Relaxed structures: Ba6Ga5N

In Ba6Ga5N, one Ga atom in 10 (4-fold site) was replaced by Cd or Sn. All runs used one cell of 24 atoms, in which the atoms and the lattice relaxed.

Ba6Ga5N (R-3c), relaxed in HSE06:
{"group": "R-3c", "cell": {"a": 7.929, "c": 42.185}, "sites": [["Ba", "36f", 0.0102, 0.4431, 0.7024], ["Ga", "12c", 0, 0, 0.1981], ["Ga", "18e", 0, 0.2008, 0.25], ["N", "6b", 0, 0, 0]]}

Cd substituting for Ga (4-fold site) in Ba6Ga5N (R-3c), 1 in 10, relaxed in r2SCAN:
{"group": "C2", "cell": {"a": 13.694, "b": 8.002, "c": 14.748, "beta": 107.99}, "sites": [["Ba", "4c", 0.051, 0.6876, 0.641], ["Ba", "4c", 0.0524, 0.3209, 0.1464], ["Ba", "4c", 0.1723, 0.0351, 0.3543], ["Ba", "4c", 0.1755, 0.9624, 0.8565], ["Ba", "4c", 0.2333, 0.4781, 0.8563], ["Ba", "4c", 0.2375, 0.5215, 0.3609], ["Cd", "2a", 0, 0.9632, 0], ["Ga", "2b", 0, 0.0517, 0.5], ["Ga", "4c", 0.0516, 0.2519, 0.6547], ["Ga", "4c", 0.0531, 0.7478, 0.1563], ["Ga", "4c", 0.0984, 0.6402, 0.9996], ["Ga", "4c", 0.1007, 0.3471, 0.5004], ["N", "4c", 0.2472, 0.7499, 0.748]]}

Cd substituting for Ga (4-fold site) in Ba6Ga5N (R-3c), 1 in 10, relaxed in PBEsol:
{"group": "C2", "cell": {"a": 13.479, "b": 7.865, "c": 14.502, "beta": 108.01}, "sites": [["Ba", "4c", 0.0501, 0.6879, 0.6412], ["Ba", "4c", 0.0519, 0.3208, 0.1468], ["Ba", "4c", 0.1721, 0.0341, 0.3545], ["Ba", "4c", 0.1749, 0.9632, 0.8564], ["Ba", "4c", 0.2329, 0.4761, 0.856], ["Ba", "4c", 0.2369, 0.5231, 0.3605], ["Cd", "2a", 0, 0.9648, 0], ["Ga", "2b", 0, 0.0492, 0.5], ["Ga", "4c", 0.0527, 0.2514, 0.6575], ["Ga", "4c", 0.0543, 0.7478, 0.1595], ["Ga", "4c", 0.0997, 0.64, 0.9997], ["Ga", "4c", 0.1017, 0.3488, 0.5003], ["N", "4c", 0.2475, 0.7498, 0.7479]]}

Cd substituting for Ga (4-fold site) in Ba6Ga5N (R-3c), 1 in 10, relaxed in HSE06:
{"group": "C2", "cell": {"a": 13.755, "b": 8.026, "c": 14.841, "beta": 107.94}, "sites": [["Ba", "4c", 0.0523, 0.6874, 0.6414], ["Ba", "4c", 0.0535, 0.3208, 0.147], ["Ba", "4c", 0.1726, 0.0376, 0.3542], ["Ba", "4c", 0.1759, 0.9609, 0.8561], ["Ba", "4c", 0.2338, 0.4801, 0.8556], ["Ba", "4c", 0.2383, 0.5207, 0.3608], ["Cd", "2a", 0, 0.9623, 0], ["Ga", "2b", 0, 0.0509, 0.5], ["Ga", "4c", 0.0517, 0.2528, 0.6549], ["Ga", "4c", 0.053, 0.7487, 0.156], ["Ga", "4c", 0.0983, 0.6364, 0.9993], ["Ga", "4c", 0.1014, 0.3473, 0.5004], ["N", "4c", 0.247, 0.7506, 0.7484]]}

Sn substituting for Ga (4-fold site) in Ba6Ga5N (R-3c), 1 in 10, relaxed in r2SCAN:
{"group": "C2", "cell": {"a": 13.691, "b": 7.952, "c": 14.813, "beta": 108.02}, "sites": [["Ba", "4c", 0.0518, 0.1902, 0.14], ["Ba", "4c", 0.0523, 0.8184, 0.6477], ["Ba", "4c", 0.1734, 0.5367, 0.8572], ["Ba", "4c", 0.175, 0.4614, 0.3557], ["Ba", "4c", 0.233, 0.9757, 0.3553], ["Ba", "4c", 0.2363, 0.0254, 0.8599], ["Ga", "2a", 0, 0.5519, 0], ["Ga", "4c", 0.0518, 0.7527, 0.1539], ["Ga", "4c", 0.054, 0.2414, 0.6613], ["Ga", "4c", 0.0989, 0.1423, 0.4999], ["Ga", "4c", 0.1002, 0.8498, 0.9998], ["N", "4c", 0.2494, 0.2496, 0.2483], ["Sn", "2b", 0, 0.4612, 0.5]]}

Sn substituting for Ga (4-fold site) in Ba6Ga5N (R-3c), 1 in 10, relaxed in PBEsol:
{"group": "C2", "cell": {"a": 13.461, "b": 7.829, "c": 14.572, "beta": 108.06}, "sites": [["Ba", "4c", 0.051, 0.1898, 0.1398], ["Ba", "4c", 0.0515, 0.8184, 0.6485], ["Ba", "4c", 0.1726, 0.5353, 0.8569], ["Ba", "4c", 0.1744, 0.4626, 0.355], ["Ba", "4c", 0.2322, 0.9744, 0.3547], ["Ba", "4c", 0.2359, 0.0265, 0.8597], ["Ga", "2a", 0, 0.5495, 0], ["Ga", "4c", 0.0529, 0.7528, 0.1568], ["Ga", "4c", 0.0546, 0.241, 0.663], ["Ga", "4c", 0.1007, 0.1425, 0.5], ["Ga", "4c", 0.1016, 0.8509, 0.9998], ["N", "4c", 0.2496, 0.2492, 0.2484], ["Sn", "2b", 0, 0.4639, 0.5]]}

Sn substituting for Ga (4-fold site) in Ba6Ga5N (R-3c), 1 in 10, relaxed in HSE06:
{"group": "C2", "cell": {"a": 13.732, "b": 7.965, "c": 14.889, "beta": 107.97}, "sites": [["Ba", "4c", 0.0531, 0.1901, 0.1409], ["Ba", "4c", 0.0533, 0.8179, 0.6475], ["Ba", "4c", 0.1738, 0.5387, 0.8569], ["Ba", "4c", 0.1748, 0.4597, 0.3557], ["Ba", "4c", 0.2342, 0.9769, 0.3552], ["Ba", "4c", 0.2365, 0.0246, 0.859], ["Ga", "2a", 0, 0.5505, 0], ["Ga", "4c", 0.0518, 0.753, 0.1541], ["Ga", "4c", 0.0542, 0.2419, 0.662], ["Ga", "4c", 0.0991, 0.1413, 0.4998], ["Ga", "4c", 0.1007, 0.8502, 0.9997], ["N", "4c", 0.2495, 0.25, 0.2484], ["Sn", "2b", 0, 0.4609, 0.5]]}
